Relaxed structures: Ge5SiN8

In Ge5SiN8, one Ge atom in 10 (site 2 of 2) was replaced by Ga or In. All runs used one cell of 28 atoms, in which the atoms and the lattice relaxed.

Ga substituting for Ge (site 2 of 2) in Ge5SiN8 (I-4), 1 in 10, spin-polarized, relaxed in r2SCAN (VASP):
28
Lattice="-0.0047 0.0046 6.7182 -6.7773 -0.0046 0.0048 -0.0047 -6.8145 -0.0046" pbc="T T T"
N -1.916 -6.639 0.612
N -4.884 -0.169 0.638
Ge -0.894 -5.129 0.87
N -4.826 -3.196 0.936
Ge -5.883 -1.703 0.857
N -1.963 -3.594 0.983
Ge -3.385 -0.002 1.694
N -6.661 -5.404 2.374
N -0.178 -1.459 2.372
Ga -5.095 -4.294 2.492
Ge -1.7 -2.542 2.502
N -3.521 -5.333 2.721
N -3.214 -1.516 2.725
Si -0.013 0.001 3.351
N -1.49 -3.59 4.001
N -5.286 -3.202 4.042
Ge -2.497 -5.121 4.202
Ge -4.278 -1.702 4.224
N -1.434 -6.645 4.362
N -5.341 -0.169 4.352
Ge -6.772 -3.395 5.063
N -3.57 -4.842 5.713
N -3.195 -1.954 5.712
Ge -5.094 -5.916 5.86
Ge -1.698 -0.88 5.861
N -6.615 -4.909 6.096
N -0.2 -1.896 6.104
Si -3.409 -3.387 6.702

Ga substituting for Ge (site 2 of 2) in Ge5SiN8 (I-4), 1 in 10, spin-polarized, relaxed in PBEsol (VASP):
28
Lattice="-0.0041 0.0022 6.7139 -6.7738 -0.0042 0.0041 -0.0042 -6.8173 -0.0022" pbc="T T T"
N -1.909 -6.647 0.621
N -4.887 -0.165 0.642
Ge -0.895 -5.131 0.871
N -4.833 -3.206 0.936
Ge -5.88 -1.705 0.856
N -1.953 -3.59 0.979
Ge -3.384 -0.002 1.696
N -6.658 -5.396 2.378
N -0.175 -1.465 2.372
Ga -5.091 -4.295 2.493
Ge -1.697 -2.544 2.502
N -3.516 -5.327 2.713
N -3.217 -1.523 2.718
Si -0.011 0 3.347
N -1.494 -3.587 4.006
N -5.276 -3.213 4.043
Ge -2.496 -5.125 4.199
Ge -4.279 -1.706 4.22
N -5.332 -0.167 4.347
N -1.44 -6.653 4.357
Ge -6.764 -3.398 5.06
N -3.561 -4.855 5.716
N -3.199 -1.95 5.712
Ge -5.089 -5.919 5.859
Ge -1.697 -0.883 5.858
N -6.617 -4.919 6.087
N -0.193 -1.893 6.094
Si -3.406 -3.392 6.699

In substituting for Ge (site 2 of 2) in Ge5SiN8 (I-4), 1 in 10, spin-polarized, relaxed in r2SCAN (VASP):
28
Lattice="-0.0346 0.0109 6.7522 -6.8213 -0.0341 0.0349 -0.0345 -6.909 -0.0112" pbc="T T T"
N -2.011 -6.737 0.565
N -4.914 -0.147 0.679
N -4.866 -3.165 0.836
Ge -1.002 -5.235 0.867
Ge -5.92 -1.692 0.874
N -2.009 -3.653 0.968
Ge -3.383 -0.059 1.723
N -0.068 -5.569 2.378
N -0.152 -1.551 2.428
In -5.178 -4.422 2.469
Ge -1.726 -2.63 2.521
N -3.44 -5.489 2.732
N -3.246 -1.589 2.75
Si -0.055 -0.043 3.385
N -1.494 -3.654 4.045
Ge -2.482 -5.22 4.216
N -5.348 -3.206 4.21
Ge -4.296 -1.669 4.274
N -1.474 -6.767 4.413
N -5.398 -0.17 4.397
Ge -0.065 -3.415 5.19
N -3.688 -4.844 5.667
N -3.219 -1.968 5.727
Ge -5.189 -5.997 5.909
Ge -1.74 -0.895 5.895
N -6.719 -5 6.191
N -0.253 -1.889 6.167
Si -3.469 -3.389 6.705

In substituting for Ge (site 2 of 2) in Ge5SiN8 (I-4), 1 in 10, spin-polarized, relaxed in PBEsol (VASP):
28
Lattice="-0.0109 -0.0031 6.745 -6.8139 -0.0119 0.011 -0.0119 -6.9098 0.0032" pbc="T T T"
N -1.961 -6.754 0.596
N -4.917 -0.13 0.666
N -4.862 -3.162 0.817
Ge -0.981 -5.228 0.869
Ge -5.921 -1.678 0.851
N -1.995 -3.647 0.974
Ge -3.38 -0.058 1.709
N -0.035 -5.545 2.389
N -0.173 -1.522 2.393
In -5.138 -4.373 2.492
Ge -1.711 -2.615 2.522
N -3.404 -5.473 2.724
N -3.248 -1.591 2.734
Si -0.04 -0.045 3.371
N -1.474 -3.657 4.04
Ge -2.453 -5.226 4.234
N -5.31 -3.201 4.2
Ge -4.309 -1.692 4.262
N -1.441 -6.772 4.413
N -5.368 -0.146 4.365
Ge -6.818 -3.433 5.166
N -3.585 -4.914 5.72
N -3.193 -1.97 5.71
Ge -5.13 -5.981 5.898
Ge -1.715 -0.905 5.884
N -6.674 -4.986 6.162
N -0.229 -1.906 6.154
Si -3.429 -3.415 6.673
